Relaxed structures: HfSiC2

One point defect at a time was put into strained HfSiC2: Si-on-C antisite (next to 1 Hf and 3 Si); H interstitial. The perfect cell has 32 atoms. Its lattice was held, and the atoms relaxed.

HfSiC2 (P63mc), under +0.8% of biaxial strain in the (0001) plane (on the ordered crystal's own axes), relaxed in PBEsol:
{"group": "P6_3mc", "cell": {"a": 3.369, "c": 10.648}, "sites": [["C", "2a", 0, 0, 0.4844], ["C", "2b", "1/3", "2/3", 0.7623], ["Hf", "2a", 0, 0, 0.1933], ["Si", "2b", "1/3", "2/3", 0.9361]]}

A neutral Si-on-C antisite (next to 1 Hf and 3 Si) in HfSiC2 (P63mc), under +0.8% of biaxial strain in the (0001) plane (on the ordered crystal's own axes), 32-atom cell, relaxed in PBEsol:
{"group": "P3m1", "cell": {"a": 6.737, "c": 10.648}, "sites": [["C", "1a", 0, 0, 0.9762], ["C", "1b", "1/3", "2/3", 0.7611], ["C", "1c", "2/3", "1/3", 0.2573], ["C", "3d", 0.0016, 0.5008, 0.9877], ["C", "3d", 0.0035, 0.5017, 0.4744], ["C", "3d", 0.1644, 0.3288, 0.2563], ["C", "3d", 0.3552, 0.1776, 0.7655], ["Hf", "1a", 0, 0, 0.1843], ["Hf", "1a", 0, 0, 0.7599], ["Hf", "3d", 0.0006, 0.5003, 0.1944], ["Hf", "3d", 0.0017, 0.5009, 0.6843], ["Si", "1a", 0, 0, 0.5154], ["Si", "1b", "1/3", "2/3", 0.9356], ["Si", "1c", "2/3", "1/3", 0.4285], ["Si", "3d", 0.1783, 0.3566, 0.4289], ["Si", "3d", 0.352, 0.176, 0.9384]]}

A neutral H interstitial in HfSiC2 (P63mc), under +0.8% of biaxial strain in the (0001) plane (on the ordered crystal's own axes), 32-atom cell, spin-polarized, relaxed in PBEsol:
{"group": "P3m1", "cell": {"a": 6.737, "c": 10.648}, "sites": [["C", "1a", 0, 0, 0.4778], ["C", "1a", 0, 0, 0.9786], ["C", "1b", "1/3", "2/3", 0.7648], ["C", "1c", "2/3", "1/3", 0.2664], ["C", "3d", 0.0004, 0.5002, 0.4906], ["C", "3d", 0.1755, 0.3511, 0.2667], ["C", "3d", 0.3263, 0.1632, 0.7614], ["C", "3d", 0.5011, 0.0021, 0.981], ["H", "1a", 0, 0, 0.082], ["Hf", "1a", 0, 0, 0.2753], ["Hf", "1a", 0, 0, 0.6849], ["Hf", "3d", 0.0004, 0.5002, 0.6995], ["Hf", "3d", 0.501, 0.002, 0.1897], ["Si", "1b", "1/3", "2/3", 0.9373], ["Si", "1c", "2/3", "1/3", 0.44], ["Si", "3d", 0.1783, 0.3567, 0.4423], ["Si", "3d", 0.3359, 0.1679, 0.9334]]}
